Crystal record: Ba2SnS4 (P21/m)

Ba2SnS4 was derived from Ba2SiS4 (P21/m) by replacing Si by Sn.

Method
Our DFT code relaxed the cell in r2SCAN, with our DFT code's soft PAW datasets, plane waves to 500 eV, Gaussian smearing of 0.02 eV. That geometry also served for the hybrid HSE06 (VASP) and the hybrid HSE12+SOC (our DFT code). A copy was also relaxed with PBEsol (our DFT code).

Computing times, on virtual CPUs of a shared AMD EPYC server
Method | k-points | One run
r2SCAN (our DFT code) | 5×4×3 | 1.7 min on 1 CPU
PBEsol (our DFT code) | 5×4×3 | 60 s on 1 CPU
MS1 (VASP) | 5×4×3 | not given
r2SCAN+SOC (our DFT code) | 5×4×3 | 87 s on 4 CPUs
HSE06 (VASP) | 3×2×2 | not given
HSE12+SOC (our DFT code) | 3×2×2 | 3.5 min on 4 CPUs
One run is the wall time to compute the 14-atom cell from scratch, at fixed geometry with those k-points, plus any analysis of its bands, orbitals and charges, which differs between methods.

The formation energy's elemental references include the S8 molecule. HSE12 is a refit of the screened hybrid HSE06, with more exact exchange.

Structure
The crystal is monoclinic, P21/m (No. 11), with a = 7.173 Å, b = 7.017 Å, c = 8.823 Å, β = 108.5°. Its sites are Sn 2e (0.770, 1/4, 0.201); S 2e (0.574, 1/4, 0.374), 2e (0.408, 3/4, 0.078), 4f (0.002, 0.009, 0.737); Ba 2e (0.217, 1/4, 0.052), 2e (0.269, 1/4, 0.567). Ba has 6 S at 3.16 to 3.33 Å; Sn has 4 S at 2.38 to 2.39 Å.

Stability
At 0 K, r2SCAN finds it unstable, with imaginary vibration at the zone centre (down to 26i cm⁻¹).

Properties
Band gap (eV): r2SCAN gives 2.64, HSE06 gives 3.26, PBEsol gives 1.98, HSE12+SOC gives 3.55
Formation energy (eV/atom): r2SCAN gives −1.703, PBEsol gives −1.480
Volume per atom (Å³): r2SCAN gives 30.08, PBEsol gives 28.59
Bulk modulus (GPa): PBEsol gives 31
Harmonic-mean electron mass (m_e): r2SCAN gives 0.520, PBEsol gives 0.429
Harmonic-mean hole mass (m_e): r2SCAN gives 0.66, PBEsol gives 0.53

In r2SCAN the gap is direct; the valence edge is mainly S p; the conduction edge is mainly S p and Sn s.